Relaxed structures: BaCu2As2

In BaCu2As2, one As atom in 10 was replaced by Sn or Sb. All runs used one cell of 25 atoms, in which the atoms and the lattice relaxed.

BaCu2As2 (I4/mmm), relaxed in PBEsol (VASP):
{"group": "I4/mmm", "cell": {"a": 4.2, "c": 11.258}, "sites": [["As", "4e", 0, 0, 0.362], ["Ba", "2a", 0, 0, 0], ["Cu", "4d", 0, 0.5, 0.25]]}

Sn substituting for As in BaCu2As2 (I4/mmm), 1 in 10, relaxed in r2SCAN (VASP):
{"group": "I4", "cell": {"a": 9.51, "c": 11.656}, "sites": [["As", "2a", 0, 0, 0.6173], ["As", "8c", 0.0933, 0.7054, 0.8592], ["As", "8c", 0.1033, 0.7018, 0.1482], ["Ba", "2a", 0, 0, 0.0066], ["Ba", "8c", 0.102, 0.6895, 0.5009], ["Cu", "4b", 0, 0.5, 0.2524], ["Cu", "8c", 0.0991, 0.1873, 0.7457], ["Cu", "8c", 0.1058, 0.2181, 0.2493], ["Sn", "2a", 0, 0, 0.3582]]}

Sn substituting for As in BaCu2As2 (I4/mmm), 1 in 10, relaxed in PBEsol (VASP):
{"group": "I4", "cell": {"a": 9.486, "c": 11.216}, "sites": [["As", "2a", 0, 0, 0.6195], ["As", "8c", 0.0921, 0.7046, 0.8646], ["As", "8c", 0.1028, 0.7015, 0.1429], ["Ba", "2a", 0, 0, 0.0071], ["Ba", "8c", 0.1012, 0.6921, 0.5003], ["Cu", "4b", 0, 0.5, 0.2517], ["Cu", "8c", 0.1008, 0.1895, 0.7468], ["Cu", "8c", 0.1072, 0.2197, 0.2487], ["Sn", "2a", 0, 0, 0.357]]}

Sb substituting for As in BaCu2As2 (I4/mmm), 1 in 10, relaxed in r2SCAN (VASP):
{"group": "I4", "cell": {"a": 9.495, "c": 11.725}, "sites": [["As", "2a", 0, 0, 0.6323], ["As", "8c", 0.092, 0.7038, 0.8583], ["As", "8c", 0.1016, 0.6998, 0.1452], ["Ba", "2a", 0, 0, 0.0052], ["Ba", "8c", 0.1013, 0.6932, 0.5007], ["Cu", "4b", 0, 0.5, 0.2518], ["Cu", "8c", 0.1025, 0.1937, 0.7477], ["Cu", "8c", 0.1072, 0.2165, 0.2476], ["Sb", "2a", 0, 0, 0.3605]]}

Sb substituting for As in BaCu2As2 (I4/mmm), 1 in 10, relaxed in PBEsol (VASP):
{"group": "I4", "cell": {"a": 9.489, "c": 11.212}, "sites": [["As", "2a", 0, 0, 0.6337], ["As", "8c", 0.0907, 0.703, 0.8645], ["As", "8c", 0.1011, 0.6995, 0.1395], ["Ba", "2a", 0, 0, 0.0054], ["Ba", "8c", 0.1007, 0.6961, 0.5002], ["Cu", "4b", 0, 0.5, 0.2512], ["Cu", "8c", 0.1046, 0.1954, 0.749], ["Cu", "8c", 0.1088, 0.2189, 0.2469], ["Sb", "2a", 0, 0, 0.3582]]}
